Relaxed structures: HfSnO4

In HfSnO4, a fraction x of the Hf atoms was replaced by Zr. Every composition used one cell of 12 atoms with 2 of these sites, and the atoms and the lattice relaxed.

HfSnO4 (Cmmm), relaxed in r2SCAN+D3(BJ)-ATM:
{"group": "Cmmm", "cell": {"a": 6.767, "b": 6.819, "c": 3.198}, "sites": [["Hf", "2c", 0, 0.5, 0.5], ["O", "4g", 0.1958, 0.5, 0], ["O", "4j", 0, 0.1938, 0.5], ["Sn", "2a", 0, 0, 0]]}

HfZrSn2O8 (Immm), relaxed in PBEsol:
{"group": "Immm", "cell": {"a": 6.411, "b": 6.792, "c": 6.851}, "sites": [["Hf", "2d", 0, 0.5, 0], ["O", "4i", 0, 0, 0.1937], ["O", "4j", 0, 0.5, 0.3058], ["O", "8n", 0.2485, 0.3049, 0], ["Sn", "4e", 0.25, 0, 0], ["Zr", "2c", 0, 0, 0.5]]}

HfZrSn2O8 (Immm), relaxed in r2SCAN+D3(BJ)-ATM:
{"group": "Immm", "cell": {"a": 6.414, "b": 6.776, "c": 6.835}, "sites": [["Hf", "2d", 0, 0.5, 0], ["O", "4i", 0, 0, 0.1928], ["O", "4j", 0, 0.5, 0.3065], ["O", "8n", 0.2481, 0.3038, 0], ["Sn", "4e", 0.25, 0, 0], ["Zr", "2c", 0, 0, 0.5]]}

ZrSnO4 (Cmmm), relaxed in r2SCAN+D3(BJ)-ATM:
{"group": "Cmmm", "cell": {"a": 6.786, "b": 6.853, "c": 3.215}, "sites": [["O", "4g", 0.1966, 0.5, 0], ["O", "4j", 0, 0.1925, 0.5], ["Sn", "2a", 0, 0, 0], ["Zr", "2c", 0, 0.5, 0.5]]}
